LaYGa2Al2 (P-3m1)

The starting structure is a calculated one from the Alexandria database (agm004743769).

Our DFT code relaxed the cell in PBEsol, with our DFT code's soft PAW datasets, plane waves to 420 eV, Gaussian smearing of 0.1 eV. A copy was also relaxed with the machine-learned potential PET-OMat-S.

Computing times, on virtual CPUs of a shared AMD EPYC server
Method | k-points | One run
PBEsol (our DFT code) | 10×10×5 | 30 s on 1 CPU
MS2 (GPAW) | 10×10×5 | not given
HSE06 (our DFT code) | 8×8×4 | 58 s on 4 CPUs
HSEsol (our DFT code) | 8×8×4 | 72 s on 4 CPUs
PET-OMat-S | n/a | under 1 s on 1 CPU
One run is the wall time to compute the 6-atom cell from scratch, at fixed geometry with those k-points, plus any analysis of its bands, orbitals and charges, which differs between methods.

The plasma energy is the unscreened one, from the bands' slopes on the Fermi surface, which was sampled on a fine grid of its own, and not on the k-mesh. It is not the plasmon's energy, which is shifted by transitions between bands. Among metals that have been measured, Drude fits to optical data mostly come within 10% of such values for simple and noble metals. They are up to about 40% lower for transition metals and their compounds, and lower still for strongly correlated ones. The mean over directions is a root mean square. The resistivity is only the part that phonons cause in a perfect, ordered crystal, by the Boltzmann equation with harmonic phonons and no thermal expansion. In tests, half of 74 compounds measured 1.1 to 2 times r2SCAN's value, or 1.2 to 2.1 times PBEsol's, in part from their defects. A quarter measured more, carbides often several times as much, and a few about a third less than was computed. The mean over directions is the inverse of the mean conductivity, and is near a polycrystal's value.

The crystal is trigonal, P-3m1 (No. 164), with a = 4.293 Å, c = 8.346 Å. Its sites are Al 2d (2/3, 1/3, 0.260); Ga 2d (1/3, 2/3, 0.266); Y 1b (0, 0, 1/2); La 1a (0, 0, 0).

Property | Method and value
Formation energy (eV/atom) | PBEsol gives −0.597, PET-OMat-S gives −0.590
Volume per atom (Å³) | PBEsol gives 22.20, PET-OMat-S gives 22.95
Resistivity from phonons at 300 K (mean over directions), in μΩ cm | PBEsol gives 40.1
Drude plasma energy (mean over directions), in eV | PBEsol gives 3.83

It has no band gap in PBEsol. It has none in HSE06 or HSEsol either. SOGGA in the program VASP has no result, as it relaxes the parent to another structure.

At 0 K, PBEsol finds no imaginary vibration in a supercell of 192 atoms.